Relaxed structures: Cu2ZnSnSe4

A uniaxial stress strained Cu2ZnSnSe4 along [001]. Positive strain is tensile. The atoms and the rest of the lattice relaxed, so that the only stress is the imposed one.

Cu2ZnSnSe4 (I-4), -0.75% uniaxial strain along [001], relaxed in PBE (GPAW):
{"group": "I-4", "cell": {"a": 5.785, "c": 11.44}, "sites": [["Cu", "2a", 0, 0, 0], ["Cu", "2d", 0, 0.5, 0.75], ["Se", "8g", 0.2327, 0.2407, 0.8698], ["Sn", "2b", 0, 0, 0.5], ["Zn", "2c", 0, 0.5, 0.25]]}

Cu2ZnSnSe4 (I-4), -2.25% uniaxial strain along [001], relaxed in PBE (GPAW):
{"group": "I-4", "cell": {"a": 5.818, "c": 11.268}, "sites": [["Cu", "2a", 0, 0, 0], ["Cu", "2d", 0, 0.5, 0.75], ["Se", "8g", 0.233, 0.2408, 0.8696], ["Sn", "2b", 0, 0, 0.5], ["Zn", "2c", 0, 0.5, 0.25]]}

Cu2ZnSnSe4 (I-4), -2.25% uniaxial strain along [001], other dimensions held, relaxed in PBE (GPAW):
{"group": "I-4", "cell": {"a": 5.769, "c": 11.268}, "sites": [["Cu", "2a", 0, 0, 0], ["Cu", "2d", 0, 0.5, 0.75], ["Se", "8g", 0.2325, 0.2404, 0.8695], ["Sn", "2b", 0, 0, 0.5], ["Zn", "2c", 0, 0.5, 0.25]]}
